CaSeO4 (I41/amd)

CaSeO4 was derived from SrSeO4 (I41/amd) by replacing Sr by Ca.

Method
The geometry is from r2SCAN (our DFT code, 500 eV cutoff) under symmetry constraints. Single-point runs followed with G0W0@HSE06 (VASP).

Computing times, on virtual CPUs of a shared AMD EPYC server
Method | k-points | One run
r2SCAN (our DFT code) | 5×5×5 | 32 s on 1 CPU
r2SCAN (VASP) | 5×5×5 | not given
r2SCAN+rVV10 (our DFT code) | 5×5×5 | 12 s on 1 CPU
mBEEF (VASP) | 5×5×5 | not given
HSE06 (our DFT code) | 3×3×3 | 34 s on 1 CPU
HISS+SOC (our DFT code) | 3×3×3 | 3.2 min on 2 CPUs
G0W0@HSE06 (VASP) | 2×2×2 | not given
evGW@r2SCAN (VASP) | 2×2×2 | not given
G0W0+BSE (VASP) | 4×4×4 | not given
One run is the wall time to compute the 12-atom cell from scratch, at fixed geometry with those k-points, plus any analysis of its bands, orbitals and charges, which differs between methods. The time of a method with +BSE in its name includes its semilocal bands and screening, but not the run whose gap it borrows.

The G0W0@HSE06 gap is rough, as its basis and k-mesh aren't fully converged. For the thermal conductivity, force constants were fitted to randomly displaced supercells, with k-meshes of their own, for the phonons' Boltzmann equation with three-phonon, four-phonon and isotope scattering. The crystal is perfect, ordered and at its 0 K volume, and conduction and scattering by electrons are left out. With r2SCAN or PBEsol, half of about 90 measured crystals came within a fifth and nine in ten within a factor of 2, not counting the softest and most anharmonic, for which no value is given. Heat that tunnels between modes is added, by Wigner's formula. A learned potential lacks long-range dipole forces, and is typically 10 to 25% from DFT.

Structure
{"space_group": "I41/amd (No. 141, origin choice 1)", "abc_angstrom": [7.219, 7.219, 6.323], "angles": [90, 90, 90], "sites": [["O", "16h", 0.322, 0, 0.0879], ["Se", "4b", 0, 0, 0.5], ["Ca", "4a", 0, 0, 0]]}

Stability
At 0 K, r2SCAN finds no imaginary vibration at the zone centre.

Properties
Method | Band gap (eV) | Formation energy (eV/atom) | Volume per atom (Å³) | Mean lattice thermal conductivity at 300 K (W/(m K))
r2SCAN | 4.50 | −1.815 | 13.73 | 6.00
G0W0@HSE06 | 7.62 | n/a | n/a | n/a

In r2SCAN the gap is direct; the valence edge is mainly O p. evGW@r2SCAN tends to overestimate gaps. The self-consistent evGW@r2SCAN in the program VASP gives a band gap of 8.12 eV. Excitons were added by the Bethe-Salpeter equation (G0W0+BSE, in VASP), on PBEsol bands moved rigidly to the gap of G0W0@HSE06. In tests, such excitons' binding energies lay up to 35% above those of published calculations. The ions are held still. In a polar crystal their screening weakens the real binding, at times severalfold if it is well under 1 eV. The equation's k-mesh and limited bands can put its refractive index 5% off, or 10% near the absorption edge. Too narrow a borrowed gap puts the excitons too low by as much, and an index too high. In G0W0+BSE, the lowest direct exciton's binding energy is 1.79 eV and the mean refractive index at 589 nm is 1.69. The binding energy counts from the smallest direct gap, and that exciton is dark or weak.

Experiment
A sample of this composition has been made, with a cell that fits I41/a (Pristacz et al., 2014).